Relaxed structures: NaTlZn2F6

In NaTlZn2F6 at 5 GPa, every F atom was replaced by H, Cl or Br. Each began in the structure of NaTlZn2F6, and the atoms and the lattice relaxed at 5 GPa within its symmetry.

NaTlZn2H6 (P4/mmm), at 5 GPa, relaxed in PBEsol (VASP):
{"group": "P4/mmm", "cell": {"a": 3.593, "c": 7.542}, "sites": [["H", "1c", 0.5, 0.5, 0], ["H", "1d", 0.5, 0.5, 0.5], ["H", "4i", 0, 0.5, 0.2699], ["Na", "1b", 0, 0, 0.5], ["Tl", "1a", 0, 0, 0], ["Zn", "2h", 0.5, 0.5, 0.2665]]}

NaTlZn2Cl6 (Pmm2), at 5 GPa, relaxed in PBEsol (VASP):
{"group": "Pmm2", "cell": {"a": 4.696, "b": 9.384, "c": 4.711}, "sites": [["Cl", "1c", 0.5, 0, 0.5101], ["Cl", "1d", 0.5, 0.5, 0.5221], ["Cl", "2g", 0, 0.2543, 0.5128], ["Cl", "2h", 0.5, 0.256, 0.0057], ["Na", "1b", 0, 0.5, 0.9087], ["Tl", "1a", 0, 0, 0.0038], ["Zn", "2h", 0.5, 0.2497, 0.4992]]}

NaTlZn2Br6 (Pmm2), at 5 GPa, relaxed in PBEsol (VASP):
{"group": "Pmm2", "cell": {"a": 3.801, "b": 9.923, "c": 6.514}, "sites": [["Br", "1c", 0.5, 0, 0.343], ["Br", "1d", 0.5, 0.5, 0.5455], ["Br", "2g", 0, 0.2184, 0.6342], ["Br", "2h", 0.5, 0.3006, 0.0586], ["Na", "1b", 0, 0.5, 0.8904], ["Tl", "1a", 0, 0, 0.9873], ["Zn", "2h", 0.5, 0.2619, 0.4141]]}
